Relaxed structures: WMoSSe3

In WMoSSe3, one Mo atom in 4 was replaced by Cr, In or Bi. All runs used one cell of 24 atoms, in which the atoms and the lattice relaxed.

Cr substituting for Mo in WMoSSe3 (P3m1), 1 in 4, relaxed in PBE+D3(BJ) (VASP) (doubtful):
{"group": "P3m1", "cell": {"a": 6.471, "c": 12.555}, "sites": [["Cr", "1a", 0, 0, 0.7436], ["Mo", "3d", 0.0014, 0.5007, 0.7421], ["S", "1b", "1/3", "2/3", 0.6202], ["S", "3d", 0.3217, 0.1608, 0.6253], ["Se", "1a", 0, 0, 0.1171], ["Se", "1a", 0, 0, 0.3882], ["Se", "1b", "1/3", "2/3", 0.8782], ["Se", "3d", 0.3244, 0.1622, 0.8747], ["Se", "3d", 0.5001, 0.0001, 0.1169], ["Se", "3d", 0.5001, 0.0003, 0.3884], ["W", "1b", "1/3", "2/3", 0.2526], ["W", "3d", 0.3333, 0.1667, 0.2525]]}

In substituting for Mo in WMoSSe3 (P3m1), 1 in 4, spin-polarized, relaxed in PBE+D3(BJ) (VASP):
{"group": "P3m1", "cell": {"a": 6.632, "c": 12.473}, "sites": [["In", "1a", 0, 0, 0.7333], ["Mo", "3d", 0.502, 0.0041, 0.742], ["S", "1b", "1/3", "2/3", 0.6251], ["S", "3d", 0.3574, 0.1787, 0.6162], ["Se", "1a", 0, 0, 0.1197], ["Se", "1a", 0, 0, 0.3881], ["Se", "1b", "1/3", "2/3", 0.8752], ["Se", "3d", 0, 0.5, 0.3879], ["Se", "3d", 0.0002, 0.5001, 0.1197], ["Se", "3d", 0.3493, 0.1746, 0.8818], ["W", "1b", "1/3", "2/3", 0.2539], ["W", "3d", 0.3333, 0.1667, 0.2538]]}

Bi substituting for Mo in WMoSSe3 (P3m1), 1 in 4, spin-polarized, relaxed in PBE+D3(BJ) (VASP):
{"group": "P3m1", "cell": {"a": 6.705, "c": 12.416}, "sites": [["Bi", "1a", 0, 0, 0.7346], ["Mo", "3d", 0.5049, 0.0099, 0.7432], ["S", "1b", "1/3", "2/3", 0.6277], ["S", "3d", 0.37, 0.185, 0.6146], ["Se", "1a", 0, 0, 0.1196], ["Se", "1a", 0, 0, 0.3871], ["Se", "1b", "1/3", "2/3", 0.8744], ["Se", "3d", 0.0001, 0.5, 0.1197], ["Se", "3d", 0.0003, 0.5002, 0.3868], ["Se", "3d", 0.3602, 0.1801, 0.8836], ["W", "1b", "1/3", "2/3", 0.2531], ["W", "3d", 0.3335, 0.1667, 0.2533]]}
